Relaxed structures: PdNiTe4

Biaxial strain was applied to PdNiTe4 in the (001) plane. Positive strain is tensile. Indices refer to the conventional cell of the ordered crystal (P2/m). On the hexagonal axes of the simpler crystal in which Ni and Pd aren't told apart, (001) is of the type {10-10}. The atoms and the rest of the lattice relaxed, so that the only stress is the imposed one.

PdNiTe4 (P2/m), -3% biaxial strain in the (001) plane, relaxed in PBE+D3(BJ) (VASP):
{"group": "P2/m", "cell": {"a": 4.921, "b": 3.812, "c": 7.058, "beta": 91.81}, "sites": [["Ni", "1a", 0, 0, 0], ["Pd", "1f", 0, 0.5, 0.5], ["Te", "2m", 0.2741, 0, 0.3174], ["Te", "2n", 0.2617, 0.5, 0.8434]]}

PdNiTe4 (P2/m), -1.5% biaxial strain in the (001) plane, relaxed in PBE+D3(BJ) (VASP):
{"group": "P2/m", "cell": {"a": 4.996, "b": 3.871, "c": 6.961, "beta": 91.0}, "sites": [["Ni", "1a", 0, 0, 0], ["Pd", "1f", 0, 0.5, 0.5], ["Te", "2m", 0.2717, 0, 0.3181], ["Te", "2n", 0.2604, 0.5, 0.8433]]}

PdNiTe4 (P2/m), +1.5% biaxial strain in the (001) plane, relaxed in PBE+D3(BJ) (VASP):
{"group": "P2/m", "cell": {"a": 5.149, "b": 3.989, "c": 6.787, "beta": 90.47}, "sites": [["Ni", "1a", 0, 0, 0], ["Pd", "1f", 0, 0.5, 0.5], ["Te", "2m", 0.2665, 0, 0.6794], ["Te", "2n", 0.257, 0.5, 0.1552]]}

PdNiTe4 (P2/m), +3% biaxial strain in the (001) plane, relaxed in PBE+D3(BJ) (VASP):
{"group": "P2/m", "cell": {"a": 5.225, "b": 4.048, "c": 6.708, "beta": 91.18}, "sites": [["Ni", "1a", 0, 0, 0], ["Pd", "1f", 0, 0.5, 0.5], ["Te", "2m", 0.2634, 0, 0.6784], ["Te", "2n", 0.255, 0.5, 0.1545]]}

PdNiTe4 (P2/m), +3% biaxial strain in the (001) plane, other dimensions held, relaxed in PBE+D3(BJ) (VASP):
{"group": "P2/m", "cell": {"a": 5.225, "b": 4.048, "c": 6.871, "beta": 90.25}, "sites": [["Ni", "1a", 0, 0, 0], ["Pd", "1f", 0, 0.5, 0.5], ["Te", "2m", 0.259, 0, 0.3237], ["Te", "2n", 0.2523, 0.5, 0.8479]]}
